Relaxed structures: BeZn2Se2Te

In BeZn2Se2Te, every Be atom was replaced by Mg or Cd. Each began in the structure of BeZn2Se2Te, and the atoms and the lattice relaxed within its symmetry.

BeZn2Se2Te (P3m1), relaxed in PBEsol (Quantum ESPRESSO):
{"group": "P3m1", "cell": {"a": 3.978, "c": 9.723}, "sites": [["Be", "1b", "1/3", "2/3", 0.3474], ["Se", "1b", "1/3", "2/3", 0.5747], ["Se", "1c", "2/3", "1/3", 0.9095], ["Te", "1a", 0, 0, 0.2643], ["Zn", "1a", 0, 0, 0.9948], ["Zn", "1c", "2/3", "1/3", 0.6593]]}

BeZn2Se2Te (P3m1), relaxed in BEEF-vdW (VASP):
{"group": "P3m1", "cell": {"a": 4.065, "c": 9.939}, "sites": [["Be", "1b", "1/3", "2/3", 0.3475], ["Se", "1b", "1/3", "2/3", 0.5727], ["Se", "1c", "2/3", "1/3", 0.9092], ["Te", "1a", 0, 0, 0.2657], ["Zn", "1a", 0, 0, 0.9962], ["Zn", "1c", "2/3", "1/3", 0.6587]]}

BeZn2Se2Te (P3m1), relaxed in LAK (VASP):
{"group": "P3m1", "cell": {"a": 4.063, "c": 9.925}, "sites": [["Be", "1b", "1/3", "2/3", 0.3481], ["Se", "1b", "1/3", "2/3", 0.574], ["Se", "1c", "2/3", "1/3", 0.909], ["Te", "1a", 0, 0, 0.2645], ["Zn", "1a", 0, 0, 0.9949], ["Zn", "1c", "2/3", "1/3", 0.6595]]}

MgZn2Se2Te (P3m1), relaxed in BEEF-vdW (VASP):
{"group": "P3m1", "cell": {"a": 4.246, "c": 10.508}, "sites": [["Mg", "1b", "1/3", "2/3", 0.3506], ["Se", "1b", "1/3", "2/3", 0.5976], ["Se", "1c", "2/3", "1/3", 0.9095], ["Te", "1a", 0, 0, 0.2373], ["Zn", "1a", 0, 0, 0.9827], ["Zn", "1c", "2/3", "1/3", 0.6722]]}

MgZn2Se2Te (P3m1), relaxed in LAK (VASP):
{"group": "P3m1", "cell": {"a": 4.222, "c": 10.472}, "sites": [["Mg", "1b", "1/3", "2/3", 0.3514], ["Se", "1b", "1/3", "2/3", 0.5973], ["Se", "1c", "2/3", "1/3", 0.9088], ["Te", "1a", 0, 0, 0.2379], ["Zn", "1a", 0, 0, 0.9833], ["Zn", "1c", "2/3", "1/3", 0.6713]]}
